Relaxed structures: Fe2PtNi5

Biaxial strain was applied to Fe2PtNi5 in the (001) plane. Positive strain is tensile. The atoms and the rest of the lattice relaxed, so that the only stress is the imposed one.

Fe2PtNi5 (Pmmm), -1% biaxial strain in the (001) plane, spin-polarized, relaxed in PBE (VASP):
{"group": "Pmmm", "cell": {"a": 3.586, "b": 3.586, "c": 7.279}, "sites": [["Fe", "2q", 0, 0, 0.2608], ["Ni", "1d", 0.5, 0, 0.5], ["Ni", "1e", 0, 0.5, 0], ["Ni", "1g", 0, 0.5, 0.5], ["Ni", "2t", 0.5, 0.5, 0.2588], ["Pt", "1b", 0.5, 0, 0]]}

Fe2PtNi5 (Pmmm), -2% biaxial strain in the (001) plane, spin-polarized, relaxed in PBE (VASP):
{"group": "Pmmm", "cell": {"a": 3.549, "b": 3.55, "c": 7.362}, "sites": [["Fe", "2q", 0, 0, 0.2608], ["Ni", "1d", 0.5, 0, 0.5], ["Ni", "1e", 0, 0.5, 0], ["Ni", "1g", 0, 0.5, 0.5], ["Ni", "2t", 0.5, 0.5, 0.2587], ["Pt", "1b", 0.5, 0, 0]]}

Fe2PtNi5 (Pmmm), -3% biaxial strain in the (001) plane, spin-polarized, relaxed in PBE (VASP):
{"group": "Pmmm", "cell": {"a": 3.513, "b": 3.514, "c": 7.441}, "sites": [["Fe", "2q", 0, 0, 0.2607], ["Ni", "1d", 0.5, 0, 0.5], ["Ni", "1e", 0, 0.5, 0], ["Ni", "1g", 0, 0.5, 0.5], ["Ni", "2t", 0.5, 0.5, 0.2588], ["Pt", "1b", 0.5, 0, 0]]}

Fe2PtNi5 (Pmmm), -3% biaxial strain in the (001) plane, other dimensions held, spin-polarized, relaxed in PBE (VASP):
{"group": "Pmmm", "cell": {"a": 3.513, "b": 3.514, "c": 7.198}, "sites": [["Fe", "2q", 0, 0, 0.2614], ["Ni", "1d", 0.5, 0, 0.5], ["Ni", "1e", 0, 0.5, 0], ["Ni", "1g", 0, 0.5, 0.5], ["Ni", "2t", 0.5, 0.5, 0.2593], ["Pt", "1b", 0.5, 0, 0]]}
